Relaxed structures: Ga2PAs

In Ga2PAs, every As atom was replaced by N or Sb. Each began in the structure of Ga2PAs, and the atoms and the lattice relaxed within its symmetry.

Ga2PSb (P-4m2), relaxed in PBE:
{"group": "P-4m2", "cell": {"a": 4.147, "c": 11.689}, "sites": [["Ga", "1a", 0, 0, 0], ["Ga", "1d", 0, 0, 0.5], ["Ga", "2f", 0.5, 0.5, 0.277], ["P", "2g", 0, 0.5, 0.6113], ["Sb", "2g", 0, 0.5, 0.1381]]}

Ga2PSb (P-4m2), held on the lattice of Ga2PAs, relaxed in PBE:
{"group": "P-4m2", "cell": {"a": 3.979, "c": 11.232}, "sites": [["Ga", "1a", 0, 0, 0], ["Ga", "1d", 0, 0, 0.5], ["Ga", "2f", 0.5, 0.5, 0.2786], ["P", "2g", 0, 0.5, 0.6108], ["Sb", "2g", 0, 0.5, 0.1386]]}
